Relaxed structures: Zr4NbN5

One point defect at a time was put into Zr4NbN5: N vacancy (site 3 of 3); Zr vacancy (site 1 of 2); Nb-on-Zr antisite (site 1 of 2). The perfect cell has 30 atoms. Its lattice was held, and the atoms relaxed.

Zr4NbN5 (R-3m), relaxed in r2SCAN:
{"group": "R-3m", "cell": {"a": 3.221, "c": 39.313}, "sites": [["N", "3a", 0, 0, 0], ["N", "6c", 0, 0, 0.1986], ["N", "6c", 0, 0, 0.4014], ["Nb", "3b", 0, 0, 0.5], ["Zr", "6c", 0, 0, 0.1019], ["Zr", "6c", 0, 0, 0.2997]]}

A neutral N vacancy (site 3 of 3) in Zr4NbN5 (R-3m), 30-atom cell, relaxed in r2SCAN:
{"group": "C2/m", "cell": {"a": 5.579, "b": 9.663, "c": 13.235, "beta": 98.08}, "sites": [["N", "4g", 0, 0.3332, 0], ["N", "4i", 0.0995, 0.5, 0.7947], ["N", "4i", 0.1979, 0, 0.5958], ["N", "8j", 0.0978, 0.1667, 0.7946], ["N", "8j", 0.1992, 0.3335, 0.5963], ["Nb", "2d", 0, 0.5, 0.5], ["Nb", "4h", 0, 0.167, 0.5], ["Zr", "4i", 0.1013, 0, 0.3051], ["Zr", "4i", 0.1901, 0.5, 0.1024], ["Zr", "8j", 0.1019, 0.3336, 0.3053], ["Zr", "8j", 0.2056, 0.1718, 0.1022]]}

A neutral N vacancy (site 3 of 3) in Zr4NbN5 (R-3m), 30-atom cell, relaxed in PBEsol:
{"group": "C2/m", "cell": {"a": 5.535, "b": 9.587, "c": 13.147, "beta": 98.07}, "sites": [["N", "4g", 0, 0.3333, 0], ["N", "4i", 0.1003, 0.5, 0.7955], ["N", "4i", 0.1975, 0, 0.595], ["N", "8j", 0.0977, 0.1664, 0.7954], ["N", "8j", 0.199, 0.3336, 0.5956], ["Nb", "2d", 0, 0.5, 0.5], ["Nb", "4h", 0, 0.1674, 0.5], ["Zr", "4i", 0.1012, 0, 0.3046], ["Zr", "4i", 0.1887, 0.5, 0.103], ["Zr", "8j", 0.102, 0.3336, 0.3053], ["Zr", "8j", 0.2066, 0.1727, 0.1028]]}

A neutral Zr vacancy (site 1 of 2) in Zr4NbN5 (R-3m), 30-atom cell, relaxed in r2SCAN:
29
Lattice="0 -5.5787 0 -4.8313 -2.7894 0 0 1.8596 -13.1042" pbc="T T T"
N -3.217 -3.716 -13.062
N -1.615 -0.927 -13.062
N 0 1.858 -13.092
Zr -3.273 -5.609 -11.739
Zr -1.558 -2.82 -11.739
Zr 0 0.06 -11.743
N -1.69 -4.694 -10.475
N -3.141 -1.904 -10.475
N 0 -1.764 -10.478
Zr -3.22 -3.72 -9.121
Zr -1.611 -0.931 -9.121
N -3.162 -5.547 -7.783
N -1.669 -2.758 -7.783
N 0 -0.071 -7.78
Nb -1.432 -4.549 -6.625
Nb 0 -2.071 -6.627
Nb -3.399 -1.76 -6.625
N -3.22 -3.723 -5.352
N -1.611 -0.934 -5.352
N 0 -3.711 -5.201
Zr -3.205 -5.57 -3.963
Zr -1.626 -2.781 -3.963
Zr 0 -0.013 -3.991
N -1.623 -4.656 -2.675
N -3.208 -1.866 -2.675
N 0 -1.843 -2.677
Zr -3.236 -3.708 -1.305
Zr 0 -3.737 -1.328
Zr -1.595 -0.918 -1.305

A neutral Zr vacancy (site 1 of 2) in Zr4NbN5 (R-3m), 30-atom cell, relaxed in PBEsol:
29
Lattice="0 -5.535 0 -4.7934 -2.7675 0 0 1.845 -13.0169" pbc="T T T"
N -3.192 -3.686 -12.979
N -1.601 -0.919 -12.979
N 0 1.843 -13.011
Zr -3.244 -5.563 -11.658
Zr -1.549 -2.795 -11.658
Zr 0 0.057 -11.658
N -1.664 -4.65 -10.4
N -3.129 -1.883 -10.4
N 0 -1.763 -10.404
Zr -3.195 -3.69 -9.052
Zr -1.599 -0.922 -9.052
N -3.158 -5.514 -7.725
N -1.635 -2.747 -7.725
N 0 -0.049 -7.72
Nb -1.465 -4.536 -6.564
Nb 0 -2.004 -6.562
Nb -3.328 -1.768 -6.564
N -3.193 -3.694 -5.333
N -1.601 -0.927 -5.333
N 0 -3.685 -5.196
Zr -3.181 -5.53 -3.953
Zr -1.612 -2.762 -3.953
Zr 0 -0.013 -3.975
N -1.608 -4.618 -2.654
N -3.185 -1.851 -2.654
N 0 -1.833 -2.656
Zr -3.208 -3.682 -1.3
Zr 0 -3.703 -1.32
Zr -1.586 -0.914 -1.3

A neutral Nb-on-Zr antisite (site 1 of 2) in Zr4NbN5 (R-3m), 30-atom cell, relaxed in r2SCAN:
30
Lattice="0 -5.5787 0 -4.8313 -2.7894 0 0 1.8596 -13.1042" pbc="T T T"
N -3.22 -3.718 -13.075
N 0 -3.721 -13.083
N -1.611 -0.929 -13.075
Zr -3.238 -5.587 -11.777
Zr -1.593 -2.797 -11.777
Zr 0 0.02 -11.777
N -1.612 -4.649 -10.421
N -3.219 -1.859 -10.421
N 0 -1.857 -10.42
Zr -3.222 -3.717 -9.109
Zr -1.609 -0.928 -9.109
Nb 0 -3.721 -9.037
N -3.134 -5.526 -7.808
N -1.697 -2.737 -7.808
N 0 -0.103 -7.804
Nb -1.447 -4.551 -6.62
Nb 0 -2.051 -6.611
Nb -3.384 -1.762 -6.62
N -3.22 -3.72 -5.344
N -1.611 -0.931 -5.344
N 0 -3.722 -5.2
Zr -3.219 -5.581 -3.993
Zr -1.612 -2.791 -3.993
Zr 0 -0.003 -4.005
N -1.62 -4.656 -2.685
N -3.212 -1.866 -2.685
N 0 -1.849 -2.687
Zr -3.227 -3.717 -1.308
Zr 0 -3.727 -1.315
Zr -1.604 -0.927 -1.308

A neutral Nb-on-Zr antisite (site 1 of 2) in Zr4NbN5 (R-3m), 30-atom cell, relaxed in PBEsol:
30
Lattice="0 -5.535 0 -4.7934 -2.7675 0 0 1.845 -13.0169" pbc="T T T"
N -3.196 -3.69 -12.995
N 0 -3.69 -12.998
N -1.598 -0.922 -12.995
Zr -3.207 -5.54 -11.687
Zr -1.586 -2.773 -11.687
Zr 0 0.014 -11.689
N -1.59 -4.607 -10.344
N 0 -1.853 -10.342
N -3.204 -1.84 -10.344
Zr -3.196 -3.688 -9.05
Nb 0 -3.693 -8.999
Zr -1.597 -0.92 -9.05
N -3.139 -5.499 -7.754
N -1.655 -2.732 -7.754
N 0 -0.07 -7.75
Nb -1.477 -4.54 -6.557
Nb -3.316 -1.773 -6.557
Nb 0 -1.987 -6.549
N -3.195 -3.69 -5.326
N -1.599 -0.923 -5.326
N 0 -3.693 -5.201
Zr -3.191 -5.535 -3.97
Zr -1.602 -2.767 -3.97
Zr 0 -0.005 -3.976
N -1.605 -4.617 -2.66
N -3.188 -1.849 -2.66
N 0 -1.838 -2.662
Zr -3.2 -3.688 -1.306
Zr 0 -3.695 -1.315
Zr -1.593 -0.921 -1.306
